Relaxed structures: MgCdS2

In MgCdS2, one S atom in 14 (next to 3 Cd and 1 Mg) was replaced by As, Se or Bi. All runs used one cell of 28 atoms, in which the atoms and the lattice relaxed.

As substituting for S (next to 3 Cd and 1 Mg) in MgCdS2 (R3m), 1 in 14, spin-polarized, relaxed in PBE (VASP):
{"group": "R3", "cell": {"a": 10.871, "c": 20.346}, "sites": [["As", "3a", 0, 0, 0.0441], ["Cd", "3a", 0, 0, 0.4315], ["Cd", "9b", 0.0463, 0.8102, 0.1004], ["Cd", "9b", 0.1405, 0.4252, 0.4279], ["Mg", "3a", 0, 0, 0.9173], ["Mg", "9b", 0.0498, 0.8109, 0.5955], ["Mg", "9b", 0.1435, 0.4278, 0.9284], ["S", "3a", 0, 0, 0.5578], ["S", "9b", 0.0483, 0.8099, 0.717], ["S", "9b", 0.0488, 0.8086, 0.2264], ["S", "9b", 0.1396, 0.4251, 0.554], ["S", "9b", 0.1464, 0.4286, 0.0501]]}

Se substituting for S (next to 3 Cd and 1 Mg) in MgCdS2 (R3m), 1 in 14, relaxed in PBE (VASP):
{"group": "R3", "cell": {"a": 10.914, "c": 20.176}, "sites": [["Cd", "3a", 0, 0, 0.43], ["Cd", "9b", 0.0491, 0.8036, 0.0979], ["Cd", "9b", 0.1406, 0.428, 0.4289], ["Mg", "3a", 0, 0, 0.9222], ["Mg", "9b", 0.0483, 0.8104, 0.5947], ["Mg", "9b", 0.1433, 0.4287, 0.9275], ["S", "3a", 0, 0, 0.5574], ["S", "9b", 0.0457, 0.8097, 0.7168], ["S", "9b", 0.048, 0.8086, 0.225], ["S", "9b", 0.1414, 0.4271, 0.5562], ["S", "9b", 0.1437, 0.4303, 0.0497], ["Se", "3a", 0, 0, 0.0498]]}

Bi substituting for S (next to 3 Cd and 1 Mg) in MgCdS2 (R3m), 1 in 14, spin-polarized, relaxed in PBE (VASP):
{"group": "R3", "cell": {"a": 10.932, "c": 20.532}, "sites": [["Bi", "3a", 0, 0, 0.0407], ["Cd", "3a", 0, 0, 0.432], ["Cd", "9b", 0.0486, 0.7986, 0.1049], ["Cd", "9b", 0.1362, 0.4235, 0.4263], ["Mg", "3a", 0, 0, 0.9044], ["Mg", "9b", 0.0513, 0.8129, 0.5967], ["Mg", "9b", 0.1441, 0.4273, 0.9288], ["S", "3a", 0, 0, 0.5579], ["S", "9b", 0.0453, 0.8102, 0.7174], ["S", "9b", 0.0498, 0.8071, 0.2293], ["S", "9b", 0.1369, 0.4223, 0.5518], ["S", "9b", 0.1483, 0.4308, 0.0497]]}
